Relaxed structures: PuPt5

In PuPt5, one Pt atom in 20 (6-fold site) was replaced by Ni, Pd or Au. All runs used one cell of 24 atoms, in which the atoms and the lattice relaxed.

PuPt5 (F-43m), spin-polarized, not the ground state, relaxed in PBEsol (VASP):
{"group": "F-43m", "cell": {"a": 7.415}, "sites": [["Pt", "4d", 0.25, 0.25, 0.75], ["Pt", "16e", 0.1246, 0.1246, 0.3754], ["Pu", "4a", 0, 0, 0]]}

PuPt5 (F-43m), spin-polarized, not the ground state, relaxed in r2SCAN (our DFT code):
{"group": "F-43m", "cell": {"a": 7.493}, "sites": [["Pt", "4d", 0.25, 0.25, 0.75], ["Pt", "16e", 0.1246, 0.1246, 0.3754], ["Pu", "4a", 0, 0, 0]]}

Ni substituting for Pt (6-fold site) in PuPt5 (F-43m), 1 in 20, spin-polarized, not the ground state, relaxed in PBEsol (our DFT code):
24
Lattice="-7.3957 -0.0432 0.0432 -0.0432 -7.3957 -0.0432 -0.0432 0.0432 7.3958" pbc="T T T"
Pu -3.713 -3.73 0.043
Pt -4.732 -6.435 0.841
Pt -1.008 -2.711 0.841
Pt -6.456 -4.478 0.982
Pt -2.966 -0.987 0.982
Pt -5.618 -1.825 1.821
Pt -1.934 -5.509 2.008
Pt -6.597 -6.435 2.706
Pt -1.008 -0.846 2.706
Pt -4.571 -4.733 2.868
Pt -2.71 -2.873 2.868
Pu -7.396 -3.73 3.725
Pu -3.713 -0.047 3.725
Pt -6.457 -0.987 4.473
Pt -0.985 -6.458 4.597
Ni -2.783 -4.661 4.656
Pt -4.571 -2.873 4.729
Pt -5.429 -5.509 5.504
Pt -1.934 -2.014 5.504
Pt -6.598 -2.711 6.431
Pt -4.732 -0.846 6.431
Pt -2.842 -6.458 6.454
Pt -0.985 -4.602 6.454
Pu -0.114 -7.33 7.325

Pd substituting for Pt (6-fold site) in PuPt5 (F-43m), 1 in 20, spin-polarized, not the ground state, relaxed in PBEsol (VASP):
{"group": "R3m", "cell": {"a": 10.493, "c": 12.809}, "sites": [["Pd", "3a", 0, 0, 0.3785], ["Pt", "3a", 0, 0, 0.7484], ["Pt", "9b", 0.083, 0.1661, 0.5452], ["Pt", "9b", 0.1666, 0.0833, 0.2111], ["Pt", "9b", 0.1697, 0.3394, 0.0835], ["Pt", "9b", 0.1711, 0.3423, 0.708], ["Pt", "18c", 0.0006, 0.2505, 0.872], ["Pu", "3a", 0, 0, 0.9995], ["Pu", "9b", 0.1675, 0.3351, 0.3326]]}

Au substituting for Pt (6-fold site) in PuPt5 (F-43m), 1 in 20, spin-polarized, not the ground state, relaxed in PBEsol (VASP):
{"group": "R3m", "cell": {"a": 10.517, "c": 12.849}, "sites": [["Au", "3a", 0, 0, 0.3792], ["Pt", "3a", 0, 0, 0.7499], ["Pt", "9b", 0.0051, 0.5025, 0.7514], ["Pt", "9b", 0.0832, 0.1663, 0.5478], ["Pt", "9b", 0.1671, 0.0836, 0.2097], ["Pt", "9b", 0.1717, 0.3435, 0.7076], ["Pt", "18c", 0.0005, 0.2505, 0.8713], ["Pu", "3a", 0, 0, 0.9977], ["Pu", "9b", 0.1692, 0.3383, 0.3319]]}

Au substituting for Pt (6-fold site) in PuPt5 (F-43m), 1 in 20, spin-polarized, not the ground state, relaxed in r2SCAN (our DFT code):
{"group": "R3m", "cell": {"a": 10.618, "c": 13.018}, "sites": [["Au", "3a", 0, 0, 0.3771], ["Pt", "3a", 0, 0, 0.7413], ["Pt", "9b", 0.0835, 0.1671, 0.5467], ["Pt", "9b", 0.167, 0.0835, 0.2075], ["Pt", "9b", 0.1685, 0.3369, 0.0945], ["Pt", "9b", 0.171, 0.342, 0.7075], ["Pt", "18c", 0.0012, 0.2502, 0.8719], ["Pu", "3a", 0, 0, 0.9935], ["Pu", "9b", 0.1704, 0.3408, 0.3295]]}
